Relaxed structures: SnMoS2Se2

Hydrostatic pressure was applied to SnMoS2Se2. The atoms and the lattice relaxed at each pressure.

SnMoS2Se2 (Pm), unstable to distortion according to a learned potential, relaxed in r2SCAN+rVV10 (our DFT code):
{"group": "Pm", "cell": {"a": 5.811, "b": 3.536, "c": 6.663, "beta": 92.03}, "sites": [["Mo", "1a", 0.9529, 0, 0.9894], ["S", "1a", 0.7575, 0, 0.6885], ["S", "1b", 0.7599, 0.5, 0.1611], ["Se", "1a", 0.2623, 0, 0.3005], ["Se", "1b", 0.2437, 0.5, 0.8602], ["Sn", "1b", 0.0237, 0.5, 0.5003]]}

SnMoS2Se2 (Pm), unstable to distortion according to a learned potential, relaxed in rVV10 (our DFT code):
{"group": "Pm", "cell": {"a": 5.751, "b": 3.598, "c": 6.858, "beta": 92.49}, "sites": [["Mo", "1a", 0.9524, 0, 0.988], ["S", "1a", 0.7447, 0, 0.699], ["S", "1b", 0.7544, 0.5, 0.1537], ["Se", "1a", 0.272, 0, 0.2984], ["Se", "1b", 0.2495, 0.5, 0.862], ["Sn", "1b", 0.027, 0.5, 0.4988]]}

SnMoS2Se2 (Pm), unstable to distortion according to a learned potential, relaxed in BEEF-vdW (VASP):
{"group": "Pm", "cell": {"a": 6.238, "b": 3.585, "c": 6.796, "beta": 92.77}, "sites": [["Mo", "1a", 0.9503, 0, 0.9877], ["S", "1a", 0.7709, 0, 0.691], ["S", "1b", 0.7739, 0.5, 0.157], ["Se", "1a", 0.2497, 0, 0.2981], ["Se", "1b", 0.2266, 0.5, 0.867], ["Sn", "1b", 0.0286, 0.5, 0.4993]]}

SnMoS2Se2 (Pm), at 2 GPa, relaxed in r2SCAN+rVV10 (our DFT code):
{"group": "Pm", "cell": {"a": 5.593, "b": 3.504, "c": 6.615, "beta": 92.12}, "sites": [["Mo", "1a", 0.9571, 0, 0.9904], ["S", "1a", 0.7458, 0, 0.6895], ["S", "1b", 0.7509, 0.5, 0.1599], ["Se", "1a", 0.2716, 0, 0.3021], ["Se", "1b", 0.2557, 0.5, 0.8571], ["Sn", "1b", 0.0188, 0.5, 0.5009]]}

SnMoS2Se2 (Pm), at 2 GPa, relaxed in rVV10 (our DFT code):
{"group": "Pm", "cell": {"a": 5.575, "b": 3.56, "c": 6.791, "beta": 92.65}, "sites": [["Mo", "1a", 0.9569, 0, 0.9892], ["S", "1a", 0.7357, 0, 0.6983], ["S", "1b", 0.7469, 0.5, 0.1536], ["Se", "1a", 0.2798, 0, 0.3004], ["Se", "1b", 0.2597, 0.5, 0.8591], ["Sn", "1b", 0.021, 0.5, 0.4994]]}

SnMoS2Se2 (Pm), at 2 GPa, relaxed in BEEF-vdW (VASP):
{"group": "Pm", "cell": {"a": 5.731, "b": 3.54, "c": 6.737, "beta": 92.44}, "sites": [["Mo", "1a", 0.9537, 0, 0.9891], ["S", "1a", 0.7477, 0, 0.6936], ["S", "1b", 0.7549, 0.5, 0.1574], ["Se", "1a", 0.2701, 0, 0.2985], ["Se", "1b", 0.2503, 0.5, 0.861], ["Sn", "1b", 0.0233, 0.5, 0.5003]]}

SnMoS2Se2 (Pm), at 4 GPa, relaxed in r2SCAN+rVV10 (our DFT code):
{"group": "Pm", "cell": {"a": 5.459, "b": 3.475, "c": 6.57, "beta": 92.24}, "sites": [["Mo", "1a", 0.9622, 0, 0.9917], ["S", "1a", 0.7379, 0, 0.6904], ["S", "1b", 0.7447, 0.5, 0.1585], ["Se", "1a", 0.2776, 0, 0.3035], ["Se", "1b", 0.2644, 0.5, 0.8545], ["Sn", "1b", 0.0131, 0.5, 0.5014]]}

SnMoS2Se2 (Pm), at 4 GPa, relaxed in rVV10 (our DFT code):
{"group": "Pm", "cell": {"a": 5.458, "b": 3.52, "c": 6.738, "beta": 92.84}, "sites": [["Mo", "1a", 0.9637, 0, 0.9912], ["S", "1a", 0.729, 0, 0.6982], ["S", "1b", 0.7415, 0.5, 0.1528], ["Se", "1a", 0.285, 0, 0.3013], ["Se", "1b", 0.2684, 0.5, 0.8559], ["Sn", "1b", 0.0124, 0.5, 0.5006]]}

SnMoS2Se2 (Pm), at 4 GPa, relaxed in BEEF-vdW (VASP):
{"group": "Pm", "cell": {"a": 5.558, "b": 3.501, "c": 6.682, "beta": 92.64}, "sites": [["Mo", "1a", 0.9596, 0, 0.9906], ["S", "1a", 0.7381, 0, 0.6939], ["S", "1b", 0.7475, 0.5, 0.1562], ["Se", "1a", 0.2778, 0, 0.3003], ["Se", "1b", 0.2612, 0.5, 0.8578], ["Sn", "1b", 0.0159, 0.5, 0.5012]]}

SnMoS2Se2 (Pm), at 8 GPa, relaxed in r2SCAN+rVV10 (our DFT code):
{"group": "Pm", "cell": {"a": 5.285, "b": 3.416, "c": 6.496, "beta": 92.59}, "sites": [["Mo", "1a", 0.9776, 0, 0.9957], ["S", "1a", 0.7258, 0, 0.6932], ["S", "1b", 0.7358, 0.5, 0.1542], ["Se", "1a", 0.2861, 0, 0.3062], ["Se", "1b", 0.2783, 0.5, 0.8488], ["Sn", "1b", 0.9964, 0.5, 0.5019]]}

SnMoS2Se2 (Pm), at 8 GPa, relaxed in rVV10 (our DFT code):
{"group": "Pm", "cell": {"a": 5.308, "b": 3.443, "c": 6.656, "beta": 93.37}, "sites": [["Mo", "1a", 0.9801, 0, 0.9959], ["S", "1a", 0.7186, 0, 0.6982], ["S", "1b", 0.7345, 0.5, 0.1498], ["Se", "1a", 0.2929, 0, 0.3035], ["Se", "1b", 0.2815, 0.5, 0.8503], ["Sn", "1b", 0.9924, 0.5, 0.5022]]}

SnMoS2Se2 (Pm), at 8 GPa, relaxed in BEEF-vdW (VASP):
{"group": "Pm", "cell": {"a": 5.368, "b": 3.421, "c": 6.597, "beta": 93.16}, "sites": [["Mo", "1a", 0.9767, 0, 0.9952], ["S", "1a", 0.7244, 0, 0.6954], ["S", "1b", 0.7384, 0.5, 0.1524], ["Se", "1a", 0.2874, 0, 0.303], ["Se", "1b", 0.2773, 0.5, 0.8512], ["Sn", "1b", 0.9958, 0.5, 0.5029]]}
